Relaxed structures: TaNbCN

The amount of P in TaNbCN was varied, by putting it in place of one C atom in cells of 36 and 24 atoms. In each cell the atoms and the lattice relaxed.

TaNbCN (P-6), relaxed in r2SCAN (VASP):
{"group": "P-6", "cell": {"a": 5.271, "c": 5.9}, "sites": [["C", "3j", 0.3982, 0.0004, 0], ["N", "3k", 0.3908, 0.0032, 0.5], ["Nb", "1b", 0, 0, 0.5], ["Nb", "2h", "1/3", "2/3", 0.2463], ["Ta", "1a", 0, 0, 0], ["Ta", "2i", "2/3", "1/3", 0.2472]]}

TaNbCN (P-6), relaxed in PBEsol (VASP):
{"group": "P-6", "cell": {"a": 5.234, "c": 5.868}, "sites": [["C", "3j", 0.0001, 0.4005, 0], ["N", "3k", 0.3916, 0.0024, 0.5], ["Nb", "1b", 0, 0, 0.5], ["Nb", "2h", "1/3", "2/3", 0.2475], ["Ta", "1a", 0, 0, 0], ["Ta", "2i", "2/3", "1/3", 0.2481]]}

P substituting for C in TaNbCN (P-6), 11.1% P, relaxed in r2SCAN (VASP):
36
Lattice="2.6512 -4.6281 -5.9222 -5.2984 0 -5.9204 2.651 4.6278 -5.922" pbc="T T T"
N -0.989 -1.798 -14.813
Nb 0.028 0.003 -14.795
N 2.076 0.02 -14.816
N -1.019 1.787 -14.808
Ta 0.096 0.001 -11.858
C -0.999 -1.769 -11.845
C 2.269 -0.003 -11.839
Ta 4.756 0.009 -11.841
C -1.005 1.768 -11.844
Nb 2.644 -1.569 -10.361
Nb -2.616 -1.501 -10.397
Ta -2.618 1.503 -10.394
Ta 0.061 -2.983 -10.341
Ta 2.64 1.56 -10.35
Nb 0.064 2.979 -10.338
N 1.641 -2.827 -8.857
N -0.983 -1.79 -8.901
N -3.253 0.022 -8.874
Nb 0.031 0.001 -8.909
N 2.084 0.015 -8.883
N -1.01 1.776 -8.901
N 1.671 2.815 -8.851
Ta -0.017 -3.069 -7.401
Nb -2.597 -1.655 -7.434
Nb 2.694 -1.504 -7.372
Ta 2.693 1.504 -7.373
Ta -2.599 1.652 -7.436
Nb -0.011 3.06 -7.392
C 1.542 -2.62 -5.923
C -1.038 -1.832 -5.922
P -3.491 -0.009 -5.928
Ta 0.007 -0.007 -5.906
C 2.1 0.005 -5.923
C -1.042 1.81 -5.923
C 1.554 2.635 -5.922
Nb 0.004 0.005 -2.937

P substituting for C in TaNbCN (P-6), 11.1% P, relaxed in PBEsol (VASP):
36
Lattice="2.6363 -4.5901 -5.8891 -5.2669 0.0004 -5.887 2.6356 4.5898 -5.8892" pbc="T T T"
N -0.987 -1.786 -14.735
Nb 0.03 0.003 -14.724
N 2.071 0.015 -14.741
N -1.011 1.779 -14.731
C -0.997 -1.767 -11.779
Ta 0.1 0.001 -11.794
C 2.266 -0.005 -11.774
Ta 4.703 0.012 -11.775
C -0.997 1.768 -11.777
Ta 0.063 -2.965 -10.278
Nb 2.629 -1.556 -10.294
Nb -2.597 -1.492 -10.33
Ta -2.598 1.495 -10.328
Ta 2.623 1.548 -10.286
Nb 0.066 2.961 -10.272
N -0.981 -1.778 -8.852
Nb 0.034 0 -8.855
N -1.001 1.766 -8.85
N 1.633 -2.8 -8.803
N -3.218 0.018 -8.818
N 2.08 0.012 -8.832
N 1.657 2.792 -8.797
Ta -0.017 -3.044 -7.367
Nb -2.58 -1.635 -7.401
Ta -2.582 1.633 -7.399
Nb -0.011 3.035 -7.36
Nb 2.682 -1.494 -7.34
Ta 2.682 1.496 -7.339
C 1.52 -2.575 -5.89
C -1.039 -1.823 -5.888
P -3.486 -0.013 -5.895
Ta 0.014 -0.008 -5.871
C 2.108 0.003 -5.889
C -1.037 1.805 -5.889
C 1.532 2.598 -5.889
Nb 0.01 0.004 -2.913

P substituting for C in TaNbCN (P-6), 16.7% P, relaxed in r2SCAN (VASP):
24
Lattice="5.323 -0.0009 0 -2.6623 4.6561 0 0 0 11.8659" pbc="T T T"
C 4.207 1.906 0
C 1.551 2.737 0
P -0.722 4.646 0
Ta 2.293 4.654 0
Ta 2.697 1.653 1.55
Nb 0.038 2.995 1.544
Nb 0.028 0.003 2.981
N 2.081 0.022 2.987
N -1.008 1.8 3.02
N 1.683 2.844 3.02
Ta 2.698 1.542 4.497
Nb 0.037 3.115 4.499
Ta 0.008 0.002 5.933
C 2.12 0.003 5.933
C -1.012 1.842 5.933
C 1.655 2.813 5.933
Ta 2.698 1.542 7.369
Nb 0.037 3.115 7.367
N -1.008 1.8 8.846
N 1.683 2.844 8.846
Nb 0.028 0.003 8.884
N 2.081 0.022 8.879
Ta 2.697 1.653 10.316
Nb 0.038 2.995 10.322

P substituting for C in TaNbCN (P-6), 16.7% P, relaxed in PBEsol (VASP):
24
Lattice="5.2892 -0.0009 0 -2.6454 4.6212 0 0 0 11.7976" pbc="T T T"
Ta 4.905 -0.001 0
C 4.177 1.915 0
C 1.535 2.699 0
P -0.722 4.609 0
Ta 2.684 1.642 1.549
Nb 0.041 2.973 1.546
Nb 0.03 0.003 2.965
N 2.078 0.017 2.966
N -1 1.791 3.008
N 1.667 2.821 3.008
Ta 2.681 1.53 4.467
Nb 0.037 3.091 4.468
Ta 0.009 0.001 5.899
C 2.118 0 5.899
C -1.008 1.838 5.899
C 1.637 2.784 5.899
Ta 2.681 1.53 7.331
Nb 0.037 3.091 7.33
Nb 0.03 0.003 8.833
N 2.078 0.017 8.832
N -1 1.791 8.789
N 1.667 2.821 8.789
Ta 2.684 1.642 10.249
Nb 0.041 2.973 10.252
